Relaxed structures: NiCuAl

In NiCuAl, every Ni atom was replaced by Ti or Ru. Each began in the structure of NiCuAl, and the atoms and the lattice relaxed within its symmetry.

NiCuAl (I4mm), relaxed in PBE (SIESTA):
{"group": "I4mm", "cell": {"a": 2.939, "c": 8.502}, "sites": [["Al", "2a", 0, 0, 0.3397], ["Cu", "2a", 0, 0, 0.6658], ["Ni", "2a", 0, 0, 0.9945]]}

RuCuAl (I4mm), held on the lattice of NiCuAl, relaxed in PBEsol (our DFT code):
{"group": "I4mm", "cell": {"a": 2.911, "c": 8.281}, "sites": [["Al", "2a", 0, 0, 0.3311], ["Cu", "2a", 0, 0, 0.6722], ["Ru", "2a", 0, 0, 0.9968]]}

RuCuAl (I4mm), held on the lattice of NiCuAl, relaxed in PBE (SIESTA):
{"group": "I4mm", "cell": {"a": 2.939, "c": 8.501}, "sites": [["Al", "2a", 0, 0, 0.3323], ["Cu", "2a", 0, 0, 0.6719], ["Ru", "2a", 0, 0, 0.9957]]}
